Relaxed structures: PdNiGe2

Films of PdNiGe2 with (100) faces were cut to different thicknesses. Each has the bulk's composition, and bare surfaces. Indices refer to the conventional cell of the ordered crystal (Pmn21). The in-plane lattice was held at the bulk's, and all atoms relaxed.

PdNiGe2 (Pmn21), relaxed in PBEsol (Quantum ESPRESSO):
{"group": "Pmn2_1", "cell": {"a": 3.479, "b": 5.578, "c": 5.99}, "sites": [["Ge", "2a", 0, 0.4253, 0.0863], ["Ge", "2a", 0, 0.9431, 0.4171], ["Ni", "2a", 0, 0.7529, 0.81], ["Pd", "2a", 0, 0.2613, 0.6865]]}

The (100) surface of PdNiGe2 (Pmn21), 3.5 Å film, relaxed in PBEsol (Quantum ESPRESSO):
8
Lattice="5.5782 0 0 0 5.9893 0 0 0 14.7419" pbc="T T F"
Ge 5.577 2.996 6.043
Ge 2.79 5.988 6.043
Ni 1.395 1.497 7.369
Pd 4.184 1.497 7.371
Pd 1.395 4.492 7.371
Ni 4.184 4.492 7.372
Ge 0.001 0.001 8.699
Ge 2.788 2.994 8.699

The (100) surface of PdNiGe2 (Pmn21), 5.2 Å film, relaxed in PBEsol (Quantum ESPRESSO):
12
Lattice="5.5782 0 0 0 5.9893 0 0 0 16.4837" pbc="T T F"
Pd 4.07 1.858 6.475
Ge 0.418 3.282 6.598
Ge 3.127 5.567 6.601
Ni 1.377 1.174 6.91
Ge 5.145 0.499 8.242
Ge 2.571 2.618 8.242
Ni 4.257 4.198 8.242
Pd 1.379 4.859 8.242
Ni 1.377 1.174 9.573
Ge 0.418 3.282 9.885
Ge 3.127 5.567 9.883
Pd 4.07 1.858 10.008

The (100) surface of PdNiGe2 (Pmn21), 7.0 Å film, relaxed in PBEsol (Quantum ESPRESSO):
16
Lattice="5.5782 0 0 0 5.9893 0 0 0 18.2256" pbc="T T F"
Ge 0.432 3.315 6.547
Ge 3.21 5.534 6.55
Pd 4.079 1.877 6.562
Ni 1.404 1.17 6.819
Ge 5.231 0.49 8.218
Ni 4.231 4.171 8.248
Pd 1.427 4.856 8.198
Ge 2.472 2.544 8.298
Ge 3.106 5.539 9.928
Ni 1.348 1.176 9.977
Pd 4.151 1.861 10.028
Ge 0.347 3.485 10.008
Ni 4.174 4.165 11.407
Ge 5.146 0.321 11.678
Ge 2.368 2.539 11.676
Pd 1.499 4.872 11.664
